Relaxed structures: FeNiZn2

Films of FeNiZn2 with (110) faces were cut to different thicknesses. Each has the bulk's composition, and bare surfaces. The in-plane lattice was held at the bulk's, and all atoms relaxed.

The (110) surface of FeNiZn2 (P4/mmm), 3.7 Å film, spin-polarized, relaxed in r2SCAN:
8
Lattice="7.0897 0 0 0 3.6979 0 0 0 14.8379" pbc="T T F"
Zn 1.889 0 6.393
Zn 5.2 0 6.393
Ni 3.545 1.849 6.633
Fe 0 1.849 6.685
Fe 0 0 8.153
Ni 3.545 0 8.205
Zn 1.889 1.849 8.445
Zn 5.2 1.849 8.445

The (110) surface of FeNiZn2 (P4/mmm), 3.7 Å film, spin-polarized, relaxed in PBEsol:
8
Lattice="6.9706 0 0 0 3.6748 0 0 0 14.8379" pbc="T T F"
Zn 1.836 0 6.375
Zn 5.135 0 6.375
Ni 3.485 1.837 6.642
Fe 0 1.837 6.721
Fe 0 0 8.117
Ni 3.485 0 8.196
Zn 1.836 1.837 8.463
Zn 5.135 1.837 8.463

The (110) surface of FeNiZn2 (P4/mmm), 3.7 Å film, spin-polarized, relaxed in r2SCAN+rVV10:
8
Lattice="7.0607 0 0 0 3.6827 0 0 0 14.8379" pbc="T T F"
Zn 1.881 0 6.39
Zn 5.18 0 6.39
Ni 3.53 1.841 6.631
Fe 0 1.841 6.681
Fe 0 0 8.157
Ni 3.53 0 8.207
Zn 1.881 1.841 8.448
Zn 5.18 1.841 8.448

The (110) surface of FeNiZn2 (P4/mmm), 5.5 Å film, spin-polarized, relaxed in r2SCAN:
12
Lattice="7.0897 0 0 0 3.6979 0 0 0 16.6758" pbc="T T F"
Zn 1.894 0 6.432
Zn 5.195 0 6.432
Ni 3.545 1.849 6.591
Fe 0 1.849 6.688
Fe 0 0 8.338
Ni 3.545 0 8.338
Zn 1.894 1.849 8.338
Zn 5.196 1.849 8.338
Fe 0 1.849 9.988
Ni 3.545 1.849 10.085
Zn 1.894 0 10.243
Zn 5.195 0 10.243

The (110) surface of FeNiZn2 (P4/mmm), 5.5 Å film, spin-polarized, relaxed in PBEsol:
12
Lattice="6.9706 0 0 0 3.6748 0 0 0 16.6758" pbc="T T F"
Zn 1.82 0 6.43
Zn 5.15 0 6.43
Ni 3.485 1.837 6.592
Fe 0 1.837 6.728
Fe 0 0 8.338
Ni 3.485 0 8.338
Zn 1.847 1.837 8.338
Zn 5.123 1.837 8.338
Fe 0 1.837 9.948
Ni 3.485 1.837 10.084
Zn 1.82 0 10.246
Zn 5.15 0 10.246

The (110) surface of FeNiZn2 (P4/mmm), 5.5 Å film, spin-polarized, relaxed in r2SCAN+rVV10:
12
Lattice="7.0607 0 0 0 3.6827 0 0 0 16.6758" pbc="T T F"
Zn 1.884 0 6.432
Zn 5.176 0 6.432
Ni 3.53 1.841 6.591
Fe 0 1.841 6.685
Fe 0 0 8.338
Ni 3.53 0 8.338
Zn 1.884 1.841 8.338
Zn 5.176 1.841 8.338
Fe 0 1.841 9.991
Ni 3.53 1.841 10.085
Zn 1.884 0 10.244
Zn 5.176 0 10.244

The (110) surface of FeNiZn2 (P4/mmm), 7.4 Å film, spin-polarized, relaxed in r2SCAN:
16
Lattice="7.0897 0 0 0 3.6979 0 0 0 18.5138" pbc="T T F"
Zn 1.887 0 6.422
Zn 5.202 0 6.422
Ni 3.545 1.849 6.576
Fe 0 1.849 6.681
Fe 0 0 8.322
Ni 3.545 0 8.323
Zn 1.888 1.849 8.348
Zn 5.201 1.849 8.348
Zn 1.888 0 10.165
Zn 5.201 0 10.165
Fe 0 1.849 10.191
Ni 3.545 1.849 10.191
Fe 0 0 11.833
Ni 3.545 0 11.938
Zn 1.887 1.849 12.091
Zn 5.202 1.849 12.091

The (110) surface of FeNiZn2 (P4/mmm), 7.4 Å film, spin-polarized, relaxed in PBEsol:
16
Lattice="6.9706 0 0 0 3.6748 0 0 0 18.5138" pbc="T T F"
Zn 1.829 0 6.424
Zn 5.141 0 6.424
Ni 3.485 1.837 6.598
Fe 0 1.837 6.717
Fe 0 0 8.276
Ni 3.485 0 8.315
Zn 1.825 1.837 8.369
Zn 5.146 1.837 8.369
Zn 1.825 0 10.145
Zn 5.146 0 10.145
Fe 0 1.837 10.238
Ni 3.485 1.837 10.199
Fe 0 0 11.797
Ni 3.485 0 11.916
Zn 1.829 1.837 12.09
Zn 5.141 1.837 12.09

The (110) surface of FeNiZn2 (P4/mmm), 7.4 Å film, spin-polarized, relaxed in r2SCAN+rVV10:
16
Lattice="7.0607 0 0 0 3.6827 0 0 0 18.5138" pbc="T T F"
Zn 1.878 0 6.426
Zn 5.183 0 6.426
Ni 3.53 1.841 6.58
Fe 0 1.841 6.68
Fe 0 0 8.325
Ni 3.53 0 8.326
Zn 1.879 1.841 8.35
Zn 5.182 1.841 8.35
Zn 1.879 0 10.163
Zn 5.182 0 10.163
Fe 0 1.841 10.189
Ni 3.53 1.841 10.188
Fe 0 0 11.834
Ni 3.53 0 11.934
Zn 1.878 1.841 12.088
Zn 5.183 1.841 12.088
